Computed properties of WNiPt3 (Cm)

This crystal was modelled from WNi4 (I4/m) by replacing 75% of the Ni by Pt in an ordered pattern.

Our DFT code relaxed the cell in r2SCAN, with our DFT code's soft PAW datasets, plane waves to 500 eV, Gaussian smearing of 0.1 eV. A copy was also relaxed with PBEsol (our DFT code) and the machine-learned potential PET-OMat-S.

Computing times, on virtual CPUs of a shared AMD EPYC server
Method | k-points | One run
r2SCAN (our DFT code) | 12×12×12 | 4.9 min on 1 CPU
PBEsol (our DFT code) | 12×12×12 | 2.6 min on 1 CPU
SCAN (VASP) | 12×12×12 | not given
PET-OMat-S | n/a | under 1 s on 1 CPU
One run is the wall time to compute the 5-atom cell from scratch, at fixed geometry with those k-points, plus any analysis of its bands, orbitals and charges, which differs between methods.

The properties listed below are for a state with no moment on Ni. The density of states is a broadened average over interpolated bands, and can be 20% or more from the value at the Fermi level itself.

The crystal is monoclinic (Cm). Its primitive cell in POSCAR format:
WNiPt3
1.0
-3.0822 3.0301 1.9073
3.0822 -3.0301 1.9073
3.1059 3.0537 -1.9073
Pt Ni W
3 1 1
Direct
0.1986 0.4006 0.5993
0.7891 0.6003 0.3894
0.6132 0.2051 0.8183
0.3979 0.7922 0.1901
0.0011 0.0017 0.0029

Formation energy (eV/atom): r2SCAN gives −0.253, PBEsol gives −0.278, PET-OMat-S gives −0.276
Volume per atom (Å³): r2SCAN gives 14.36, PBEsol gives 14.17, PET-OMat-S gives 14.66
Bulk modulus (GPa): PBEsol gives 296, PET-OMat-S gives 255
Density of states within 0.4 eV of E_F (states/eV per atom): r2SCAN gives 0.87, PBEsol gives 0.91
Shear modulus (GPa): PBEsol gives 119, PET-OMat-S gives 97
Debye temperature from elasticity (K): PBEsol gives 341, PET-OMat-S gives 310

It has no band gap in r2SCAN, and the states at the Fermi level are mainly Pt d and Ni d. The force field EAM disagrees on the shear modulus, giving 46 GPa.

At 0 K, r2SCAN finds no imaginary vibration at the zone centre. Its r2SCAN energy of mixing from WNi4 and WPt4 in the I4/m structure is −30 meV/atom.